Relaxed structures: AgCuHgSnSe4

The Cu and Sn atoms of AgCuHgSnSe4 were arranged in different patterns on the sites that they share. All patterns used one cell of 16 atoms with 4 of these sites, and the atoms and the lattice relaxed.

AgCuHgSnSe4 (C2), relaxed in r2SCAN (VASP):
{"group": "C2", "cell": {"a": 8.288, "b": 12.296, "c": 5.86, "beta": 134.99}, "sites": [["Ag", "2a", 0, 0, 0], ["Cu", "2b", 0, 0.2498, 0.5], ["Hg", "2a", 0, 0.5, 0], ["Se", "4c", 0.234, 0.1352, 0.4917], ["Se", "4c", 0.2423, 0.3649, 0.9762], ["Sn", "2b", 0, 0.7501, 0.5]]}

AgCuHgSnSe4 (C2), relaxed in PBEsol (VASP):
{"group": "C2", "cell": {"a": 8.237, "b": 12.149, "c": 5.824, "beta": 135.0}, "sites": [["Ag", "2a", 0, 0, 0], ["Cu", "2b", 0, 0.75, 0.5], ["Hg", "2a", 0, 0.5, 0], ["Se", "4c", 0.2295, 0.8663, 0.9706], ["Se", "4c", 0.2411, 0.6337, 0.5116], ["Sn", "2b", 0, 0.25, 0.5]]}

AgCuHgSnSe4 (C2), relaxed in LDA (SIESTA):
{"group": "C2", "cell": {"a": 8.181, "b": 12.202, "c": 5.785, "beta": 134.99}, "sites": [["Ag", "2a", 0, 0, 0], ["Cu", "2b", 0, 0.75, 0.5], ["Hg", "2a", 0, 0.5, 0], ["Se", "4c", 0.2288, 0.8674, 0.9681], ["Se", "4c", 0.2394, 0.6325, 0.5106], ["Sn", "2b", 0, 0.25, 0.5]]}

AgCuHgSnSe4 (Aem2), relaxed in PBEsol (VASP):
{"group": "Aem2", "cell": {"a": 8.299, "b": 8.268, "c": 12.088}, "sites": [["Ag", "4c", 0.2478, 0.25, 0.746], ["Cu", "4a", 0, 0, 0.0092], ["Hg", "4c", 0.1993, 0.25, 0.2548], ["Se", "4c", 0.0169, 0.25, 0.6055], ["Se", "4c", 0.4905, 0.25, 0.1268], ["Se", "8d", 0.2275, 0.0093, 0.8843], ["Sn", "4b", 0.5, 0, 0.4892]]}

AgCuHgSnSe4 (Aem2), relaxed in LDA (SIESTA):
{"group": "Aem2", "cell": {"a": 8.295, "b": 8.242, "c": 11.98}, "sites": [["Ag", "4c", 0.2611, 0.25, 0.7431], ["Cu", "4a", 0, 0, 0.0089], ["Hg", "4c", 0.1869, 0.25, 0.2573], ["Se", "4c", 0.0268, 0.25, 0.6049], ["Se", "4c", 0.4739, 0.25, 0.1309], ["Se", "8d", 0.2255, 0.0109, 0.8825], ["Sn", "4b", 0.5, 0, 0.49]]}

AgCuHgSnSe4 (Ama2), relaxed in PBEsol (VASP):
{"group": "Ama2", "cell": {"a": 8.253, "b": 8.231, "c": 12.119}, "sites": [["Ag", "4b", 0.25, 0.2715, 0.7484], ["Cu", "4a", 0, 0, 0.4943], ["Hg", "4b", 0.25, 0.196, 0.2462], ["Se", "4b", 0.25, 0.487, 0.8996], ["Se", "4b", 0.25, 0.4994, 0.3694], ["Se", "8c", 0.0038, 0.2288, 0.6176], ["Sn", "4a", 0, 0, 0.0069]]}

AgCuHgSnSe4 (Ama2), relaxed in LDA (SIESTA):
{"group": "Ama2", "cell": {"a": 8.256, "b": 8.193, "c": 12.055}, "sites": [["Ag", "4b", 0.25, 0.2768, 0.7458], ["Cu", "4a", 0, 0, 0.4936], ["Hg", "4b", 0.25, 0.2043, 0.2496], ["Se", "4b", 0.25, 0.0012, 0.8654], ["Se", "4b", 0.25, 0.487, 0.9], ["Se", "8c", 0.0021, 0.2265, 0.6196], ["Sn", "4a", 0, 0, 0.0065]]}
